Relaxed structures: TaNb3CN3

A uniaxial stress strained TaNb3CN3 along [001]. Positive strain is tensile. Indices refer to the conventional cell of the ordered crystal (Pmm2). The atoms and the rest of the lattice relaxed, so that the only stress is the imposed one.

TaNb3CN3 (Pmm2), -1% uniaxial strain along [001], relaxed in PBEsol (VASP):
{"group": "Pmm2", "cell": {"a": 2.856, "b": 2.97, "c": 10.117}, "sites": [["C", "1b", 0, 0.5, 0.1679], ["N", "1a", 0, 0, 0.4192], ["N", "1a", 0, 0, 0.9107], ["N", "1b", 0, 0.5, 0.6676], ["Nb", "1c", 0.5, 0, 0.0839], ["Nb", "1c", 0.5, 0, 0.584], ["Nb", "1d", 0.5, 0.5, 0.3348], ["Ta", "1d", 0.5, 0.5, 0.8319]]}

TaNb3CN3 (Pmm2), -0.5% uniaxial strain along [001], relaxed in PBEsol (VASP):
{"group": "Pmm2", "cell": {"a": 2.855, "b": 2.965, "c": 10.168}, "sites": [["C", "1b", 0, 0.5, 0.1682], ["N", "1a", 0, 0, 0.4193], ["N", "1a", 0, 0, 0.9107], ["N", "1b", 0, 0.5, 0.6677], ["Nb", "1c", 0.5, 0, 0.0838], ["Nb", "1c", 0.5, 0, 0.5839], ["Nb", "1d", 0.5, 0.5, 0.3347], ["Ta", "1d", 0.5, 0.5, 0.8317]]}

TaNb3CN3 (Pmm2), +0.5% uniaxial strain along [001], relaxed in PBEsol (VASP):
{"group": "Pmm2", "cell": {"a": 2.852, "b": 2.954, "c": 10.27}, "sites": [["C", "1b", 0, 0.5, 0.1687], ["N", "1a", 0, 0, 0.4196], ["N", "1a", 0, 0, 0.9108], ["N", "1b", 0, 0.5, 0.6679], ["Nb", "1c", 0.5, 0, 0.0836], ["Nb", "1c", 0.5, 0, 0.5838], ["Nb", "1d", 0.5, 0.5, 0.3346], ["Ta", "1d", 0.5, 0.5, 0.8312]]}

TaNb3CN3 (Pmm2), +1% uniaxial strain along [001], relaxed in PBEsol (VASP):
{"group": "Pmm2", "cell": {"a": 2.851, "b": 2.948, "c": 10.321}, "sites": [["C", "1b", 0, 0.5, 0.1689], ["N", "1a", 0, 0, 0.4197], ["N", "1a", 0, 0, 0.9108], ["N", "1b", 0, 0.5, 0.6679], ["Nb", "1c", 0.5, 0, 0.0835], ["Nb", "1c", 0.5, 0, 0.5837], ["Nb", "1d", 0.5, 0.5, 0.3345], ["Ta", "1d", 0.5, 0.5, 0.8309]]}

TaNb3CN3 (Pmm2), +1% uniaxial strain along [001], other dimensions held, relaxed in PBEsol (VASP):
{"group": "Pmm2", "cell": {"a": 2.853, "b": 2.959, "c": 10.321}, "sites": [["C", "1b", 0, 0.5, 0.1688], ["N", "1a", 0, 0, 0.4197], ["N", "1a", 0, 0, 0.9107], ["N", "1b", 0, 0.5, 0.6679], ["Nb", "1c", 0.5, 0, 0.0836], ["Nb", "1c", 0.5, 0, 0.5838], ["Nb", "1d", 0.5, 0.5, 0.3346], ["Ta", "1d", 0.5, 0.5, 0.831]]}
